Computed properties of VMo3N4 (P2/m)

This crystal was derived from NbMo3N4 (P2/m; itself made from MoN by substitution) by replacing Nb by V.

r2SCAN: meta-GGA DFT (VASP), gave the structure
PBEsol: plane-wave DFT (VASP), relaxed for itself
PET-MAD-S 1.6: machine-learned potential, relaxed for itself

Computing times, on virtual CPUs of a shared Intel Xeon server
Method | k-points | One run
r2SCAN (VASP) | 8×14×7 | 6.5 min on 2 CPUs
PBEsol (VASP) | 8×14×7 | 2.7 min on 2 CPUs
rSCAN (VASP) | 8×14×7 | 5.6 min on 2 CPUs
PET-MAD-S 1.6 | n/a | under 1 s on 1 CPU
One run is the wall time to compute the 8-atom cell from scratch, at fixed geometry with those k-points, plus any analysis of its bands, orbitals and charges, which differs between methods.

The density of states is a broadened average over interpolated bands, and can be 20% or more from the value at the Fermi level itself.

The crystal is monoclinic (P2/m). Its primitive cell in extended XYZ format, in Å:
8
Lattice="-0.003 0 -4.9053 0 2.8302 0 5.5778 0 -0.0055" pbc="T T T"
N 1.334 1.415 -0.792
N 4.212 0 -1.611
N 1.363 0 -3.299
N 4.241 1.415 -4.119
V 0 0 0
Mo 2.789 0 -0.003
Mo -0.002 1.415 -2.453
Mo 2.787 1.415 -2.455

At 0 K, PET-MAD-S 1.6 finds it unstable, with imaginary vibration at the zone centre (down to 220i cm⁻¹).

Property | r2SCAN | PBEsol | PET-MAD-S 1.6
Formation energy (eV/atom) | −0.702 | −0.798 | −0.690
Volume per atom (Å³) | 9.68 | 9.48 | 9.71
Bulk modulus (GPa) | n/a | n/a | 286
Density of states at E_F (states/eV per atom) | 0.51 | 0.52 | n/a

It has no band gap in r2SCAN, and the states at the Fermi level are mainly Mo d and V d. Local-orbital LDA in the program SIESTA disagrees on the formation energy, giving −1.254 eV/atom.